Relaxed structures: Mg3Ti2O7

The amount of V in Mg3Ti2O7 was varied, by putting it in place of one Ti atom in cells of 48 and 24 atoms. In each cell the atoms and the lattice relaxed.

Mg3Ti2O7 (Cmc21), relaxed in r2SCAN (VASP):
{"group": "Cmc2_1", "cell": {"a": 17.733, "b": 5.13, "c": 5.31}, "sites": [["Mg", "4a", 0, 0.2594, 0.7042], ["Mg", "8b", 0.1946, 0.2436, 0.8211], ["O", "4a", 0, 0.3646, 0.3139], ["O", "8b", 0.0797, 0.0796, 0.9217], ["O", "8b", 0.1327, 0.4377, 0.5525], ["O", "8b", 0.2064, 0.127, 0.195], ["Ti", "8b", 0.1061, 0.2426, 0.2606]]}

V substituting for Ti in Mg3Ti2O7 (Cmc21), 12.5% V, spin-polarized, relaxed in r2SCAN (VASP):
48
Lattice="-0.0145 5.1278 5.3153 -0.0257 -5.1215 5.3092 8.8328 -2.5526 -0.035" pbc="T T T"
O 5.179 -1.893 1.022
Ti 6.963 -1.312 1.362
Mg 3.413 -1.249 1.688
O 1.4 -0.416 2.189
O 7.427 -2.942 2.269
O 2.367 -2.864 2.879
O 6.516 -0.33 2.962
O 5.174 -3.207 3.68
Mg 8.748 -1.226 3.702
O 3.633 -0.634 3.667
O 5.232 1.874 3.711
Ti 6.944 -3.803 4.022
Ti 1.844 -1.237 4.015
V 6.963 1.307 4
Mg 3.412 -3.854 4.344
O -0.01 -1.884 4.317
O 8.768 0.722 4.264
Mg 3.407 1.248 4.346
Mg 5.369 -1.302 4.354
O 1.38 -4.709 4.845
O 1.385 0.425 4.845
O 7.421 -2.177 4.929
O 2.35 -2.256 5.537
O 2.328 2.88 5.538
O 6.5 -4.779 5.611
O 6.496 0.333 5.615
O 3.625 -4.477 6.322
O 3.625 0.654 6.317
Mg 8.747 1.273 6.34
Mg 8.742 -3.865 6.361
O 5.16 -1.905 6.352
Ti 1.847 -3.873 6.678
Ti 6.929 -1.277 6.672
Ti 1.84 1.258 6.678
Mg 5.371 -3.804 7.002
O -0.019 -3.242 6.984
Mg 3.394 -1.24 6.98
Mg 5.36 1.337 6.998
O -0.015 1.892 6.968
O 1.383 -0.414 7.505
O 7.413 -2.916 7.595
O 2.355 -2.859 8.2
O 6.486 -0.324 8.276
Mg 8.719 -1.246 9.006
O 3.623 -0.638 8.983
Ti 1.856 -1.219 9.321
Mg 5.371 -1.319 9.668
O 7.393 -2.167 10.246

V substituting for Ti in Mg3Ti2O7 (Cmc21), 12.5% V, spin-polarized, relaxed in PBEsol (VASP):
48
Lattice="-0.0133 5.1204 5.3151 -0.0231 -5.1128 5.3078 8.8287 -2.5499 -0.0322" pbc="T T T"
O 5.179 -1.883 1.024
Ti 6.965 -1.313 1.367
Mg 3.409 -1.249 1.693
O 1.396 -0.403 2.208
O 7.428 -2.933 2.27
O 2.346 -2.862 2.89
O 6.526 -0.318 2.951
O 5.176 -3.206 3.679
Mg 8.76 -1.237 3.692
O 3.63 -0.643 3.674
O 5.232 1.863 3.718
Ti 6.947 -3.798 4.024
Ti 1.839 -1.236 4.026
V 6.966 1.305 3.999
O 8.763 0.724 4.239
Mg 3.412 -3.846 4.349
O -0.008 -1.878 4.293
Mg 5.38 -1.296 4.353
Mg 3.402 1.244 4.351
O 1.373 -4.716 4.864
O 7.425 -2.182 4.931
O 1.384 0.409 4.865
O 2.329 -2.252 5.546
O 2.302 2.878 5.547
O 6.511 -4.775 5.601
O 6.507 0.326 5.599
O 3.622 -4.46 6.329
Mg 8.745 -3.849 6.349
O 3.623 0.665 6.325
Mg 8.756 1.283 6.325
O 5.162 -1.898 6.353
Ti 1.845 -3.867 6.687
Ti 6.931 -1.272 6.671
Ti 1.836 1.257 6.69
O -0.013 1.887 6.943
Mg 5.383 -3.802 7.002
O -0.018 -3.241 6.959
Mg 3.392 -1.237 6.982
Mg 5.372 1.332 6.998
O 1.379 -0.401 7.522
O 7.415 -2.9 7.604
O 2.33 -2.857 8.211
O 6.493 -0.316 8.266
Mg 8.722 -1.256 8.992
O 3.622 -0.645 8.99
Ti 1.856 -1.215 9.33
Mg 5.383 -1.313 9.666
O 7.392 -2.176 10.246

V substituting for Ti in Mg3Ti2O7 (Cmc21), 25% V, spin-polarized, relaxed in r2SCAN (VASP):
24
Lattice="0.0109 5.1193 0.0052 -0.0354 0.0054 5.3157 8.7994 -2.5408 -0.0617" pbc="T T T"
O 2.358 2.864 0.196
O 6.507 0.342 0.3
O 3.637 0.647 0.993
Mg 8.694 1.288 1.007
O 5.163 3.222 1.027
Ti 6.927 -1.283 1.345
Ti 1.854 1.259 1.358
Mg 5.372 1.328 1.677
O 0.01 1.896 1.665
Mg 3.397 3.877 1.665
O 1.401 4.7 2.169
O 7.419 2.223 2.301
O 2.391 2.27 2.861
O 6.49 -0.328 2.967
Mg 8.651 -1.24 3.669
O 3.618 -0.627 3.658
O 5.206 1.887 3.7
V 6.928 1.313 3.997
Ti 1.853 3.903 4
O 8.732 0.715 4.24
Mg 3.386 1.266 4.342
Mg 5.357 -1.3 4.353
O 1.362 0.426 4.821
O 7.395 2.936 4.956

V substituting for Ti in Mg3Ti2O7 (Cmc21), 25% V, spin-polarized, relaxed in PBEsol (VASP):
24
Lattice="0.008 5.1107 0.007 -0.029 0.0073 5.3093 8.8023 -2.5415 -0.0519" pbc="T T T"
O 2.332 2.861 0.217
O 6.518 0.33 0.278
O 3.636 0.656 1.006
Mg 8.716 1.291 1.001
O 5.166 3.221 1.034
Ti 6.934 -1.284 1.349
Ti 1.851 1.255 1.372
O 0.008 1.887 1.639
Mg 5.388 1.318 1.681
Mg 3.397 3.869 1.676
O 1.394 4.705 2.196
O 7.42 2.218 2.306
O 2.362 2.261 2.88
O 6.502 -0.313 2.954
Mg 8.68 -1.25 3.662
O 3.619 -0.636 3.666
O 5.209 1.883 3.701
V 6.936 1.31 3.998
Ti 1.849 3.894 4.012
O 8.743 0.714 4.222
Mg 5.373 -1.295 4.349
Mg 3.392 1.264 4.346
O 1.362 0.41 4.847
O 7.4 2.919 4.95
